Relaxed structures: BaPd2Au

In BaPd2Au, every Ba atom was replaced by Sr or La. Each began in the structure of BaPd2Au, and the atoms and the lattice relaxed within its symmetry.

BaPd2Au (R-3m), relaxed in BEEF-vdW (VASP):
{"group": "R-3m", "cell": {"a": 4.763, "c": 15.75}, "sites": [["Au", "3b", 0, 0, 0.5], ["Ba", "3a", 0, 0, 0], ["Pd", "6c", 0, 0, 0.1935]]}

SrPd2Au (R-3m), relaxed in PBEsol (our DFT code):
{"group": "R-3m", "cell": {"a": 4.576, "c": 14.746}, "sites": [["Au", "3b", 0, 0, 0.5], ["Pd", "6c", 0, 0, 0.1946], ["Sr", "3a", 0, 0, 0]]}

LaPd2Au (R-3m), relaxed in PBEsol (our DFT code):
{"group": "R-3m", "cell": {"a": 4.585, "c": 13.56}, "sites": [["Au", "3b", 0, 0, 0.5], ["La", "3a", 0, 0, 0], ["Pd", "6c", 0, 0, 0.2106]]}

LaPd2Au (R-3m), relaxed in BEEF-vdW (VASP):
{"group": "R-3m", "cell": {"a": 4.729, "c": 13.565}, "sites": [["Au", "3b", 0, 0, 0.5], ["La", "3a", 0, 0, 0], ["Pd", "6c", 0, 0, 0.2173]]}
